Relaxed structures: Si2CO6

Hydrostatic pressure was applied to Si2CO6. The atoms and the lattice relaxed at each pressure.

Si2CO6 (C222), at 2.5 GPa, relaxed in PBEsol (VASP):
{"group": "C222", "cell": {"a": 4.863, "b": 8.098, "c": 5.242}, "sites": [["C", "2b", 0, 0.5, 0], ["O", "4h", 0, 0.1895, 0.5], ["O", "8l", 0.1731, 0.4076, 0.1496], ["Si", "4k", 0.25, 0.25, 0.3222]]}

Si2CO6 (C222), at 5 GPa, relaxed in PBEsol (VASP):
{"group": "C222", "cell": {"a": 4.826, "b": 8.065, "c": 5.226}, "sites": [["C", "2b", 0, 0.5, 0], ["O", "4h", 0, 0.1875, 0.5], ["O", "8l", 0.1743, 0.408, 0.1497], ["Si", "4k", 0.25, 0.25, 0.3223]]}

Si2CO6 (C222), at 7.5 GPa, relaxed in PBEsol (VASP):
{"group": "C222", "cell": {"a": 4.788, "b": 8.034, "c": 5.213}, "sites": [["C", "2b", 0, 0.5, 0], ["O", "4h", 0, 0.1855, 0.5], ["O", "8l", 0.1756, 0.4083, 0.1498], ["Si", "4k", 0.25, 0.25, 0.3223]]}
